Relaxed structures: BaCd2P2

In BaCd2P2, one P atom in 12 was replaced by S or Sn. All runs used one cell of 30 atoms, in which the atoms and the lattice relaxed.

BaCd2P2 (P-3m1), relaxed in r2SCAN+rVV10:
{"group": "P-3m1", "cell": {"a": 4.401, "c": 7.556}, "sites": [["Ba", "1a", 0, 0, 0], ["Cd", "2d", "1/3", "2/3", 0.3693], ["P", "2d", "1/3", "2/3", 0.7333]]}

S substituting for P in BaCd2P2 (P-3m1), 1 in 12, relaxed in r2SCAN:
{"group": "P31m", "cell": {"a": 7.692, "c": 15.155}, "sites": [["Ba", "3c", 0, 0.3323, 0.4968], ["Ba", "3c", 0, 0.3347, 0.0022], ["Cd", "1a", 0, 0, 0.315], ["Cd", "1a", 0, 0, 0.8218], ["Cd", "2b", "1/3", "2/3", 0.3156], ["Cd", "2b", "1/3", "2/3", 0.8194], ["Cd", "3c", 0, 0.6491, 0.6866], ["Cd", "3c", 0, 0.6669, 0.1837], ["P", "1a", 0, 0, 0.1336], ["P", "2b", "1/3", "2/3", 0.1341], ["P", "2b", "1/3", "2/3", 0.6319], ["P", "3c", 0, 0.6666, 0.3654], ["P", "3c", 0, 0.6687, 0.8632], ["S", "1a", 0, 0, 0.6339]]}

S substituting for P in BaCd2P2 (P-3m1), 1 in 12, relaxed in PBEsol:
{"group": "P31m", "cell": {"a": 7.596, "c": 14.892}, "sites": [["Ba", "3c", 0, 0.3322, 0.497], ["Ba", "3c", 0, 0.335, 0.002], ["Cd", "1a", 0, 0, 0.3153], ["Cd", "1a", 0, 0, 0.8223], ["Cd", "2b", "1/3", "2/3", 0.316], ["Cd", "2b", "1/3", "2/3", 0.8191], ["Cd", "3c", 0, 0.6507, 0.6862], ["Cd", "3c", 0, 0.6669, 0.1833], ["P", "1a", 0, 0, 0.1325], ["P", "2b", "1/3", "2/3", 0.1331], ["P", "2b", "1/3", "2/3", 0.6306], ["P", "3c", 0, 0.6665, 0.3665], ["P", "3c", 0, 0.6684, 0.8645], ["S", "1a", 0, 0, 0.6334]]}

S substituting for P in BaCd2P2 (P-3m1), 1 in 12, relaxed in r2SCAN+rVV10:
{"group": "P31m", "cell": {"a": 7.652, "c": 15.064}, "sites": [["Ba", "3c", 0, 0.3321, 0.497], ["Ba", "3c", 0, 0.3348, 0.002], ["Cd", "1a", 0, 0, 0.315], ["Cd", "1a", 0, 0, 0.8218], ["Cd", "2b", "1/3", "2/3", 0.3157], ["Cd", "2b", "1/3", "2/3", 0.8191], ["Cd", "3c", 0, 0.65, 0.6865], ["Cd", "3c", 0, 0.6669, 0.1837], ["P", "1a", 0, 0, 0.1332], ["P", "2b", "1/3", "2/3", 0.1337], ["P", "2b", "1/3", "2/3", 0.6315], ["P", "3c", 0, 0.6665, 0.3659], ["P", "3c", 0, 0.6686, 0.8637], ["S", "1a", 0, 0, 0.6339]]}

Sn substituting for P in BaCd2P2 (P-3m1), 1 in 12, relaxed in r2SCAN:
{"group": "P31m", "cell": {"a": 7.706, "c": 15.352}, "sites": [["Ba", "3c", 0, 0.332, 0.0008], ["Ba", "3c", 0, 0.3457, 0.4949], ["Cd", "1a", 0, 0, 0.3145], ["Cd", "1a", 0, 0, 0.8178], ["Cd", "2b", "1/3", "2/3", 0.3118], ["Cd", "2b", "1/3", "2/3", 0.8187], ["Cd", "3c", 0, 0.6532, 0.6881], ["Cd", "3c", 0, 0.6673, 0.1832], ["P", "1a", 0, 0, 0.134], ["P", "2b", "1/3", "2/3", 0.1339], ["P", "2b", "1/3", "2/3", 0.6373], ["P", "3c", 0, 0.6648, 0.8699], ["P", "3c", 0, 0.6682, 0.3631], ["Sn", "1a", 0, 0, 0.6304]]}

Sn substituting for P in BaCd2P2 (P-3m1), 1 in 12, relaxed in PBEsol:
{"group": "P31m", "cell": {"a": 7.612, "c": 15.079}, "sites": [["Ba", "3c", 0, 0.332, 0.0007], ["Ba", "3c", 0, 0.3464, 0.4951], ["Cd", "1a", 0, 0, 0.3148], ["Cd", "1a", 0, 0, 0.8189], ["Cd", "2b", "1/3", "2/3", 0.3123], ["Cd", "2b", "1/3", "2/3", 0.8187], ["Cd", "3c", 0, 0.6525, 0.6878], ["Cd", "3c", 0, 0.6673, 0.1829], ["P", "1a", 0, 0, 0.1327], ["P", "2b", "1/3", "2/3", 0.1328], ["P", "2b", "1/3", "2/3", 0.6362], ["P", "3c", 0, 0.6653, 0.8709], ["P", "3c", 0, 0.6686, 0.3642], ["Sn", "1a", 0, 0, 0.629]]}

Sn substituting for P in BaCd2P2 (P-3m1), 1 in 12, relaxed in r2SCAN+rVV10:
{"group": "P31m", "cell": {"a": 7.667, "c": 15.261}, "sites": [["Ba", "3c", 0, 0.332, 0.0008], ["Ba", "3c", 0, 0.346, 0.4951], ["Cd", "1a", 0, 0, 0.3145], ["Cd", "1a", 0, 0, 0.8179], ["Cd", "2b", "1/3", "2/3", 0.3119], ["Cd", "2b", "1/3", "2/3", 0.8186], ["Cd", "3c", 0, 0.6533, 0.6881], ["Cd", "3c", 0, 0.6673, 0.1832], ["P", "1a", 0, 0, 0.1335], ["P", "2b", "1/3", "2/3", 0.1334], ["P", "2b", "1/3", "2/3", 0.6368], ["P", "3c", 0, 0.665, 0.8702], ["P", "3c", 0, 0.6684, 0.3635], ["Sn", "1a", 0, 0, 0.6298]]}
